Relaxed structures: WMoN2

A uniaxial stress strained WMoN2 along [010]. Positive strain is tensile. Indices refer to the conventional cell of the ordered crystal (Imm2). On the hexagonal axes of the simpler crystal in which Mo and W aren't told apart, [010] is of the type <0001>. The atoms and the rest of the lattice relaxed, so that the only stress is the imposed one.

WMoN2 (Imm2), relaxed in PBE (VASP):
{"group": "Imm2", "cell": {"a": 2.872, "b": 5.758, "c": 14.944}, "sites": [["Mo", "2a", 0, 0, 0.3331], ["Mo", "2a", 0, 0, 0.6672], ["Mo", "2b", 0, 0.5, 0.3313], ["N", "4d", 0, 0.2423, 0.1105], ["N", "4d", 0, 0.2489, 0.4464], ["N", "4d", 0, 0.2534, 0.7764], ["W", "2a", 0, 0, 0.9998], ["W", "2b", 0, 0.5, 0.0018], ["W", "2b", 0, 0.5, 0.6667]]}

WMoN2 (Imm2), relaxed in SCAN (VASP):
{"group": "Imm2", "cell": {"a": 2.847, "b": 5.725, "c": 14.814}, "sites": [["Mo", "2a", 0, 0, 0.3331], ["Mo", "2a", 0, 0, 0.6666], ["Mo", "2b", 0, 0.5, 0.3321], ["N", "4d", 0, 0.2419, 0.1103], ["N", "4d", 0, 0.2491, 0.4468], ["N", "4d", 0, 0.2537, 0.7761], ["W", "2a", 0, 0, 0.0002], ["W", "2b", 0, 0.5, 0.0019], ["W", "2b", 0, 0.5, 0.6663]]}

WMoN2 (Imm2), -2.4% uniaxial strain along [010], relaxed in PBE (VASP):
{"group": "Imm2", "cell": {"a": 2.894, "b": 5.619, "c": 15.056}, "sites": [["Mo", "2a", 0, 0, 0.3331], ["Mo", "2a", 0, 0, 0.6671], ["Mo", "2b", 0, 0.5, 0.3315], ["N", "4d", 0, 0.2438, 0.1106], ["N", "4d", 0, 0.2491, 0.4463], ["N", "4d", 0, 0.2525, 0.7763], ["W", "2a", 0, 0, 0.0001], ["W", "2b", 0, 0.5, 0.0016], ["W", "2b", 0, 0.5, 0.6666]]}

WMoN2 (Imm2), -1.2% uniaxial strain along [010], relaxed in PBE (VASP):
{"group": "Imm2", "cell": {"a": 2.883, "b": 5.689, "c": 15.0}, "sites": [["Mo", "2a", 0, 0, 0.3331], ["Mo", "2a", 0, 0, 0.6672], ["Mo", "2b", 0, 0.5, 0.3314], ["N", "4d", 0, 0.2431, 0.1106], ["N", "4d", 0, 0.249, 0.4464], ["N", "4d", 0, 0.2529, 0.7764], ["W", "2a", 0, 0, 0], ["W", "2b", 0, 0.5, 0.0017], ["W", "2b", 0, 0.5, 0.6667]]}

WMoN2 (Imm2), +1.2% uniaxial strain along [010], relaxed in PBE (VASP):
{"group": "Imm2", "cell": {"a": 2.863, "b": 5.827, "c": 14.889}, "sites": [["Mo", "2a", 0, 0, 0.3332], ["Mo", "2a", 0, 0, 0.6673], ["Mo", "2b", 0, 0.5, 0.3312], ["N", "4d", 0, 0.2413, 0.1105], ["N", "4d", 0, 0.2489, 0.4464], ["N", "4d", 0, 0.254, 0.7764], ["W", "2a", 0, 0, 0.9995], ["W", "2b", 0, 0.5, 0.0019], ["W", "2b", 0, 0.5, 0.6668]]}

WMoN2 (Imm2), +2.4% uniaxial strain along [010], relaxed in PBE (VASP):
{"group": "Imm2", "cell": {"a": 2.854, "b": 5.896, "c": 14.837}, "sites": [["Mo", "2a", 0, 0, 0.3333], ["Mo", "2a", 0, 0, 0.6674], ["Mo", "2b", 0, 0.5, 0.331], ["N", "4d", 0, 0.2401, 0.1105], ["N", "4d", 0, 0.2487, 0.4464], ["N", "4d", 0, 0.2551, 0.7765], ["W", "2a", 0, 0, 0.9993], ["W", "2b", 0, 0.5, 0.0021], ["W", "2b", 0, 0.5, 0.6668]]}

WMoN2 (Imm2), +2.4% uniaxial strain along [010], relaxed in SCAN (VASP):
{"group": "Imm2", "cell": {"a": 2.827, "b": 5.861, "c": 14.702}, "sites": [["Mo", "2a", 0, 0, 0.333], ["Mo", "2a", 0, 0, 0.666], ["Mo", "2b", 0, 0.5, 0.3319], ["N", "4d", 0, 0.2389, 0.1104], ["N", "4d", 0, 0.2489, 0.4468], ["N", "4d", 0, 0.2549, 0.7763], ["W", "2a", 0, 0, 0.9996], ["W", "2b", 0, 0.5, 0.0025], ["W", "2b", 0, 0.5, 0.6668]]}

WMoN2 (Imm2), +2.4% uniaxial strain along [010], other dimensions held, relaxed in PBE (VASP):
{"group": "Imm2", "cell": {"a": 2.872, "b": 5.896, "c": 14.944}, "sites": [["Mo", "2a", 0, 0, 0.3331], ["Mo", "2a", 0, 0, 0.6674], ["Mo", "2b", 0, 0.5, 0.331], ["N", "4d", 0, 0.2397, 0.1104], ["N", "4d", 0, 0.2486, 0.4466], ["N", "4d", 0, 0.2551, 0.7764], ["W", "2a", 0, 0, 0.9994], ["W", "2b", 0, 0.5, 0.0022], ["W", "2b", 0, 0.5, 0.6667]]}
